Relaxed structures: ZrO2

Shear strain was applied to ZrO2 between [001] and [110]. The strain is the decrease of the right angle between them, in hundredths of a radian. Only the atoms relaxed in the strained cells.

ZrO2 (P42/nmc), relaxed in MS1 (VASP):
{"group": "P4_2/nmc", "origin": 2, "cell": {"a": 3.608, "c": 5.279}, "sites": [["O", "4d", 0.25, 0.25, 0.4412], ["Zr", "2a", 0.25, 0.75, 0.25]]}

ZrO2 (P42/nmc), relaxed in WC (SIESTA):
{"group": "P4_2/nmc", "origin": 2, "cell": {"a": 3.594, "c": 5.182}, "sites": [["O", "4d", 0.25, 0.25, 0.4537], ["Zr", "2a", 0.25, 0.75, 0.25]]}

ZrO2 (P42/nmc), +0.75% shear strain between [001] and [110], relaxed in HSE06 (VASP):
{"group": "C2/c", "cell": {"a": 5.078, "b": 5.078, "c": 5.198, "beta": 90.43}, "sites": [["O", "8f", 0.2499, 0.0001, 0.5508], ["Zr", "4e", 0, 0.2482, 0.25]]}

ZrO2 (P42/nmc), +0.75% shear strain between [001] and [110], relaxed in PBEsol (VASP):
{"group": "C2/c", "cell": {"a": 5.073, "b": 5.073, "c": 5.176, "beta": 90.43}, "sites": [["O", "8f", 0.25, 0, 0.0477], ["Zr", "4e", 0, 0.2483, 0.25]]}

ZrO2 (P42/nmc), +0.75% shear strain between [001] and [110], relaxed in r2SCAN (VASP):
{"group": "C2/c", "cell": {"a": 5.096, "b": 5.096, "c": 5.225, "beta": 90.43}, "sites": [["O", "8f", 0.2499, 0.0001, 0.5524], ["Zr", "4e", 0, 0.2482, 0.25]]}

ZrO2 (P42/nmc), +0.75% shear strain between [001] and [110], relaxed in MS1 (VASP):
{"group": "C2/c", "cell": {"a": 5.103, "b": 5.103, "c": 5.28, "beta": 90.43}, "sites": [["O", "8f", 0.2499, 0.0003, 0.5588], ["Zr", "4e", 0, 0.2479, 0.25]]}

ZrO2 (P42/nmc), +0.75% shear strain between [001] and [110], relaxed in WC (SIESTA):
{"group": "C2/c", "cell": {"a": 5.083, "b": 5.083, "c": 5.182, "beta": 90.43}, "sites": [["O", "8f", 0.25, 0.4999, 0.9537], ["Zr", "4e", 0, 0.2486, 0.25]]}

ZrO2 (P42/nmc), +1.5% shear strain between [001] and [110], relaxed in HSE06 (VASP):
{"group": "C2/c", "cell": {"a": 5.078, "b": 5.078, "c": 5.198, "beta": 90.86}, "sites": [["O", "8f", 0.2498, 0.0002, 0.5509], ["Zr", "4e", 0, 0.2464, 0.25]]}

ZrO2 (P42/nmc), +1.5% shear strain between [001] and [110], relaxed in PBEsol (VASP):
{"group": "C2/c", "cell": {"a": 5.073, "b": 5.073, "c": 5.176, "beta": 90.86}, "sites": [["O", "8f", 0.25, 0.0001, 0.0478], ["Zr", "4e", 0, 0.2467, 0.25]]}

ZrO2 (P42/nmc), +1.5% shear strain between [001] and [110], relaxed in r2SCAN (VASP):
{"group": "C2/c", "cell": {"a": 5.096, "b": 5.096, "c": 5.226, "beta": 90.86}, "sites": [["O", "8f", 0.2499, 0.0002, 0.5524], ["Zr", "4e", 0, 0.2464, 0.25]]}

ZrO2 (P42/nmc), +1.5% shear strain between [001] and [110], relaxed in MS1 (VASP):
{"group": "C2/c", "cell": {"a": 5.103, "b": 5.103, "c": 5.28, "beta": 90.86}, "sites": [["O", "8f", 0.2498, 0.0006, 0.5589], ["Zr", "4e", 0, 0.2458, 0.25]]}

ZrO2 (P42/nmc), +1.5% shear strain between [001] and [110], relaxed in WC (SIESTA):
{"group": "C2/c", "cell": {"a": 5.083, "b": 5.083, "c": 5.182, "beta": 90.86}, "sites": [["O", "8f", 0.25, 0.4997, 0.9536], ["Zr", "4e", 0, 0.2471, 0.25]]}

ZrO2 (P42/nmc), +2.25% shear strain between [001] and [110], relaxed in HSE06 (VASP):
{"group": "C2/c", "cell": {"a": 5.078, "b": 5.078, "c": 5.199, "beta": 91.29}, "sites": [["O", "8f", 0.2497, 0.0003, 0.551], ["Zr", "4e", 0, 0.2446, 0.25]]}

ZrO2 (P42/nmc), +2.25% shear strain between [001] and [110], relaxed in PBEsol (VASP):
{"group": "C2/c", "cell": {"a": 5.073, "b": 5.073, "c": 5.176, "beta": 91.29}, "sites": [["O", "8f", 0.25, 0.0001, 0.0479], ["Zr", "4e", 0, 0.245, 0.25]]}

ZrO2 (P42/nmc), +2.25% shear strain between [001] and [110], relaxed in r2SCAN (VASP):
{"group": "C2/c", "cell": {"a": 5.096, "b": 5.096, "c": 5.226, "beta": 91.29}, "sites": [["O", "8f", 0.2498, 0.0003, 0.5525], ["Zr", "4e", 0, 0.2447, 0.25]]}

ZrO2 (P42/nmc), +2.25% shear strain between [001] and [110], relaxed in MS1 (VASP):
{"group": "C2/c", "cell": {"a": 5.103, "b": 5.103, "c": 5.28, "beta": 91.29}, "sites": [["O", "8f", 0.2496, 0.0009, 0.559], ["Zr", "4e", 0, 0.2438, 0.25]]}

ZrO2 (P42/nmc), +2.25% shear strain between [001] and [110], relaxed in WC (SIESTA):
{"group": "C2/c", "cell": {"a": 5.083, "b": 5.083, "c": 5.182, "beta": 91.29}, "sites": [["O", "8f", 0.2499, 0.4998, 0.9535], ["Zr", "4e", 0, 0.2451, 0.25]]}
